Relaxed structures: Sc3Hf2ZrIr6

In Sc3Hf2ZrIr6, every Zr atom was replaced by Ti, Nb or Ta. Each began in the structure of Sc3Hf2ZrIr6, and the atoms and the lattice relaxed within its symmetry.

Sc3Hf2ZrIr6 (Cmmm), relaxed in BEEF-vdW (VASP):
{"group": "Cmmm", "cell": {"a": 4.463, "b": 13.381, "c": 7.0}, "sites": [["Hf", "4j", 0, 0.3331, 0.5], ["Ir", "4l", 0, 0.5, 0.2502], ["Ir", "8n", 0, 0.1673, 0.2522], ["Sc", "2a", 0, 0, 0], ["Sc", "4i", 0, 0.3332, 0], ["Zr", "2d", 0, 0, 0.5]]}

Sc3Hf2ZrIr6 (Cmmm), relaxed in LDA+SOC (our DFT code):
{"group": "Cmmm", "cell": {"a": 4.351, "b": 13.054, "c": 6.897}, "sites": [["Hf", "4j", 0, 0.3331, 0.5], ["Ir", "4l", 0, 0.5, 0.248], ["Ir", "8n", 0, 0.1673, 0.2502], ["Sc", "2a", 0, 0, 0], ["Sc", "4i", 0, 0.3331, 0], ["Zr", "2d", 0, 0, 0.5]]}

Sc3Hf2ZrIr6 (Cmmm), relaxed in r2SCAN+SOC (our DFT code):
{"group": "Cmmm", "cell": {"a": 4.42, "b": 13.252, "c": 7.011}, "sites": [["Hf", "4j", 0, 0.3331, 0.5], ["Ir", "4l", 0, 0.5, 0.2515], ["Ir", "8n", 0, 0.1672, 0.2539], ["Sc", "2a", 0, 0, 0], ["Sc", "4i", 0, 0.3331, 0], ["Zr", "2d", 0, 0, 0.5]]}

Sc3Hf2TiIr6 (Cmmm), relaxed in PBEsol (VASP):
{"group": "Cmmm", "cell": {"a": 4.338, "b": 13.021, "c": 6.923}, "sites": [["Hf", "4j", 0, 0.3356, 0.5], ["Ir", "4l", 0, 0.5, 0.259], ["Ir", "8n", 0, 0.1648, 0.2574], ["Sc", "2a", 0, 0, 0], ["Sc", "4i", 0, 0.3337, 0], ["Ti", "2d", 0, 0, 0.5]]}

Sc3Hf2TiIr6 (Cmmm), relaxed in BEEF-vdW (VASP):
{"group": "Cmmm", "cell": {"a": 4.407, "b": 13.219, "c": 6.984}, "sites": [["Hf", "4j", 0, 0.3357, 0.5], ["Ir", "4l", 0, 0.5, 0.2584], ["Ir", "8n", 0, 0.1649, 0.2571], ["Sc", "2a", 0, 0, 0], ["Sc", "4i", 0, 0.3336, 0], ["Ti", "2d", 0, 0, 0.5]]}

Sc3Hf2TiIr6 (Cmmm), relaxed in LDA+SOC (our DFT code):
{"group": "Cmmm", "cell": {"a": 4.298, "b": 12.904, "c": 6.88}, "sites": [["Hf", "4j", 0, 0.3356, 0.5], ["Ir", "4l", 0, 0.5, 0.2576], ["Ir", "8n", 0, 0.1648, 0.2558], ["Sc", "2a", 0, 0, 0], ["Sc", "4i", 0, 0.3337, 0], ["Ti", "2d", 0, 0, 0.5]]}

Sc3Hf2TiIr6 (Cmmm), relaxed in r2SCAN+SOC (our DFT code):
{"group": "Cmmm", "cell": {"a": 4.366, "b": 13.096, "c": 6.991}, "sites": [["Hf", "4j", 0, 0.3353, 0.5], ["Ir", "4l", 0, 0.5, 0.2617], ["Ir", "8n", 0, 0.1646, 0.259], ["Sc", "2a", 0, 0, 0], ["Sc", "4i", 0, 0.3337, 0], ["Ti", "2d", 0, 0, 0.5]]}

Sc3Hf2TiIr6 (Cmmm), relaxed in HSE06 (our DFT code):
{"group": "Cmmm", "cell": {"a": 4.362, "b": 13.081, "c": 6.995}, "sites": [["Hf", "4j", 0, 0.335, 0.5], ["Ir", "4l", 0, 0.5, 0.264], ["Ir", "8n", 0, 0.1643, 0.2595], ["Sc", "2a", 0, 0, 0], ["Sc", "4i", 0, 0.3339, 0], ["Ti", "2d", 0, 0, 0.5]]}

Sc3Hf2NbIr6 (Cmmm), relaxed in PBEsol (VASP):
{"group": "Cmmm", "cell": {"a": 4.323, "b": 12.987, "c": 7.025}, "sites": [["Hf", "4j", 0, 0.3353, 0.5], ["Ir", "4l", 0, 0.5, 0.2513], ["Ir", "8n", 0, 0.1656, 0.2535], ["Nb", "2d", 0, 0, 0.5], ["Sc", "2a", 0, 0, 0], ["Sc", "4i", 0, 0.3332, 0]]}

Sc3Hf2NbIr6 (Cmmm), relaxed in BEEF-vdW (VASP):
{"group": "Cmmm", "cell": {"a": 4.392, "b": 13.186, "c": 7.085}, "sites": [["Hf", "4j", 0, 0.3356, 0.5], ["Ir", "4l", 0, 0.5, 0.2504], ["Ir", "8n", 0, 0.1657, 0.2533], ["Nb", "2d", 0, 0, 0.5], ["Sc", "2a", 0, 0, 0], ["Sc", "4i", 0, 0.3332, 0]]}

Sc3Hf2NbIr6 (Cmmm), relaxed in LDA+SOC (our DFT code):
{"group": "Cmmm", "cell": {"a": 4.286, "b": 12.874, "c": 6.982}, "sites": [["Hf", "4j", 0, 0.3353, 0.5], ["Ir", "4l", 0, 0.5, 0.2492], ["Ir", "8n", 0, 0.1657, 0.2518], ["Nb", "2d", 0, 0, 0.5], ["Sc", "2a", 0, 0, 0], ["Sc", "4i", 0, 0.3331, 0]]}

Sc3Hf2NbIr6 (Cmmm), relaxed in r2SCAN+SOC (our DFT code):
{"group": "Cmmm", "cell": {"a": 4.358, "b": 13.067, "c": 7.078}, "sites": [["Hf", "4j", 0, 0.3347, 0.5], ["Ir", "4l", 0, 0.5, 0.2534], ["Ir", "8n", 0, 0.1653, 0.255], ["Nb", "2d", 0, 0, 0.5], ["Sc", "2a", 0, 0, 0], ["Sc", "4i", 0, 0.3332, 0]]}

Sc3Hf2NbIr6 (Cmmm), relaxed in HSE06 (our DFT code):
{"group": "Cmmm", "cell": {"a": 4.357, "b": 13.048, "c": 7.069}, "sites": [["Hf", "4j", 0, 0.3344, 0.5], ["Ir", "4l", 0, 0.5, 0.2554], ["Ir", "8n", 0, 0.1648, 0.255], ["Nb", "2d", 0, 0, 0.5], ["Sc", "2a", 0, 0, 0], ["Sc", "4i", 0, 0.3334, 0]]}

Sc3Hf2TaIr6 (Cmmm), relaxed in PBEsol (VASP):
{"group": "Cmmm", "cell": {"a": 4.327, "b": 12.989, "c": 7.034}, "sites": [["Hf", "4j", 0, 0.334, 0.5], ["Ir", "4l", 0, 0.5, 0.2564], ["Ir", "8n", 0, 0.165, 0.2546], ["Sc", "2a", 0, 0, 0], ["Sc", "4i", 0, 0.3335, 0], ["Ta", "2d", 0, 0, 0.5]]}

Sc3Hf2TaIr6 (Cmmm), relaxed in BEEF-vdW (VASP):
{"group": "Cmmm", "cell": {"a": 4.399, "b": 13.192, "c": 7.087}, "sites": [["Hf", "4j", 0, 0.3341, 0.5], ["Ir", "4l", 0, 0.5, 0.2565], ["Ir", "8n", 0, 0.1649, 0.2547], ["Sc", "2a", 0, 0, 0], ["Sc", "4i", 0, 0.3335, 0], ["Ta", "2d", 0, 0, 0.5]]}

Sc3Hf2TaIr6 (Cmmm), relaxed in LDA+SOC (our DFT code):
{"group": "Cmmm", "cell": {"a": 4.284, "b": 12.872, "c": 6.996}, "sites": [["Hf", "4j", 0, 0.334, 0.5], ["Ir", "4l", 0, 0.5, 0.2549], ["Ir", "8n", 0, 0.165, 0.2528], ["Sc", "2a", 0, 0, 0], ["Sc", "4i", 0, 0.3335, 0], ["Ta", "2d", 0, 0, 0.5]]}

Sc3Hf2TaIr6 (Cmmm), relaxed in r2SCAN+SOC (our DFT code):
{"group": "Cmmm", "cell": {"a": 4.365, "b": 13.081, "c": 7.076}, "sites": [["Hf", "4j", 0, 0.3335, 0.5], ["Ir", "4l", 0, 0.5, 0.2603], ["Ir", "8n", 0, 0.1646, 0.2565], ["Sc", "2a", 0, 0, 0], ["Sc", "4i", 0, 0.3337, 0], ["Ta", "2d", 0, 0, 0.5]]}

Sc3Hf2TaIr6 (Cmmm), relaxed in HSE06 (our DFT code):
{"group": "Cmmm", "cell": {"a": 4.362, "b": 13.065, "c": 7.07}, "sites": [["Hf", "4j", 0, 0.3333, 0.5], ["Ir", "4l", 0, 0.5, 0.2606], ["Ir", "8n", 0, 0.1644, 0.256], ["Sc", "2a", 0, 0, 0], ["Sc", "4i", 0, 0.3338, 0], ["Ta", "2d", 0, 0, 0.5]]}
